Computed properties of MoCuRu3Ni3 (Pmm2)

MoCuRu3Ni3 was built from MoRu4Ni3 (Pmm2; itself made from Ru by substitution) by replacing 25% of the Ru by Cu in an ordered pattern.

Structure relaxed by r2SCAN in our DFT code. Relaxed separately: PBEsol (our DFT code) and the machine-learned potential PET-OMat-S.

Computing times, on virtual CPUs of a shared AMD EPYC server
Method | k-points | One run
r2SCAN (our DFT code) | 13×4×8 | 2.2 min on 1 CPU
PBEsol (our DFT code) | 13×4×8 | 86 s on 1 CPU
r2SCAN+rVV10 (our DFT code) | 13×4×8 | 1.8 min on 1 CPU
PET-OMat-S | n/a | under 1 s on 1 CPU
One run is the wall time to compute the 8-atom cell from scratch, at fixed geometry with those k-points, plus any analysis of its bands, orbitals and charges, which differs between methods.

The properties listed below are for a state with no moment on Ni. The density of states is a broadened average over interpolated bands, and can be 20% or more from the value at the Fermi level itself.

data_MoCuRu3Ni3
_symmetry_space_group_name_H-M 'Pmm2'
_symmetry_Int_Tables_number 25
_cell_length_a 2.665
_cell_length_b 8.231
_cell_length_c 4.582
_cell_angle_alpha 90
_cell_angle_beta 90
_cell_angle_gamma 90
loop_
_atom_site_label
_atom_site_fract_x
_atom_site_fract_y
_atom_site_fract_z
Ni1 0 0.2477 0.8291
Ni2 0 0 0.1609
Mo1 0 0.5 0.1562
Cu1 0.5 0 0.6868
Ru1 0.5 0.5 0.6729
Ru2 0.5 0.2465 0.3325

Property | Method and value
Formation energy (eV/atom) | r2SCAN gives 0.116, PBEsol gives 0.087, PET-OMat-S gives 0.090
Volume per atom (Å³) | r2SCAN gives 12.56, PBEsol gives 12.41, PET-OMat-S gives 12.83
Bulk modulus (GPa) | r2SCAN gives 247, PBEsol gives 255, PET-OMat-S gives 217
Density of states within 0.4 eV of E_F (states/eV per atom) | r2SCAN gives 0.98, PBEsol gives 1.02
Shear modulus (GPa) | r2SCAN gives 89, PBEsol gives 97, PET-OMat-S gives 87

It has no band gap in r2SCAN, and the states at the Fermi level are mainly Ru d and Ni d. VdW-DF2 in the program VASP disagrees on the volume per atom, giving 13.97 Å³.

At 0 K, PBEsol finds no imaginary vibration at the zone centre. In r2SCAN it is unstable against its elements.